Relaxed structures: AgSn2As3

In AgSn2As3, every As atom was replaced by P, Sb or Bi. Each began in the structure of AgSn2As3, and the atoms and the lattice relaxed within its symmetry.

AgSn2P3 (Cc), held on the lattice of AgSn2As3, relaxed in PBEsol:
{"group": "Cc", "cell": {"a": 7.344, "b": 12.813, "c": 7.382, "beta": 109.24}, "sites": [["Ag", "4a", 0.4963, 0.418, 0.4985], ["P", "4a", 0.1045, 0.0805, 0.361], ["P", "4a", 0.1116, 0.2476, 0.8708], ["P", "4a", 0.1241, 0.4184, 0.3679], ["Sn", "4a", 0.4743, 0.0827, 0.4866], ["Sn", "4a", 0.4949, 0.2517, 0.9881]]}
